Relaxed structures: GaAl2AsSb2

In GaAl2AsSb2, every As atom was replaced by N or P. Each began in the structure of GaAl2AsSb2, and the atoms and the lattice relaxed within its symmetry.

GaAl2AsSb2 (Cm), relaxed in LDA (CP2K):
{"group": "Cm", "cell": {"a": 13.909, "b": 4.197, "c": 5.926, "beta": 115.19}, "sites": [["Al", "2a", 0.0089, 0, 0.9972], ["Al", "2a", 0.1666, 0.5, 0.6893], ["As", "2a", 0.167, 0, 0.9149], ["Ga", "2a", 0.3248, 0, 0.3143], ["Sb", "2a", 0.0008, 0.5, 0.2525], ["Sb", "2a", 0.3319, 0.5, 0.5817]]}

GaAl2NSb2 (Cm), relaxed in LDA (CP2K):
{"group": "Cm", "cell": {"a": 13.0, "b": 3.826, "c": 5.428, "beta": 114.51}, "sites": [["Al", "2a", 0.0353, 0, 0.9767], ["Al", "2a", 0.1656, 0.5, 0.7627], ["Ga", "2a", 0.3013, 0, 0.2505], ["N", "2a", 0.1648, 0, 0.9077], ["Sb", "2a", 0.0052, 0.5, 0.2629], ["Sb", "2a", 0.3278, 0.5, 0.5895]]}

GaAl2PSb2 (Cm), relaxed in LDA (CP2K):
{"group": "Cm", "cell": {"a": 13.732, "b": 4.143, "c": 5.849, "beta": 115.17}, "sites": [["Al", "2a", 0.0133, 0, 0.9959], ["Al", "2a", 0.1666, 0.5, 0.7], ["Ga", "2a", 0.3203, 0, 0.3042], ["P", "2a", 0.1672, 0, 0.9143], ["Sb", "2a", 0.0014, 0.5, 0.2538], ["Sb", "2a", 0.3313, 0.5, 0.5817]]}

GaAl2PSb2 (Cm), held on the lattice of GaAl2AsSb2, relaxed in PBEsol (VASP):
{"group": "Cm", "cell": {"a": 14.044, "b": 4.241, "c": 5.979, "beta": 115.17}, "sites": [["Al", "2a", 0.0138, 0, 0.9958], ["Al", "2a", 0.1665, 0.5, 0.701], ["Ga", "2a", 0.32, 0, 0.3037], ["P", "2a", 0.1674, 0, 0.9152], ["Sb", "2a", 0.0011, 0.5, 0.2536], ["Sb", "2a", 0.3312, 0.5, 0.5807]]}

GaAl2PSb2 (Cm), held on the lattice of GaAl2AsSb2, relaxed in LDA (CP2K):
{"group": "Cm", "cell": {"a": 13.907, "b": 4.201, "c": 5.92, "beta": 115.17}, "sites": [["Al", "2a", 0.0132, 0, 0.9963], ["Al", "2a", 0.1666, 0.5, 0.6995], ["Ga", "2a", 0.3204, 0, 0.3046], ["P", "2a", 0.1671, 0, 0.9151], ["Sb", "2a", 0.0013, 0.5, 0.2533], ["Sb", "2a", 0.3313, 0.5, 0.5813]]}
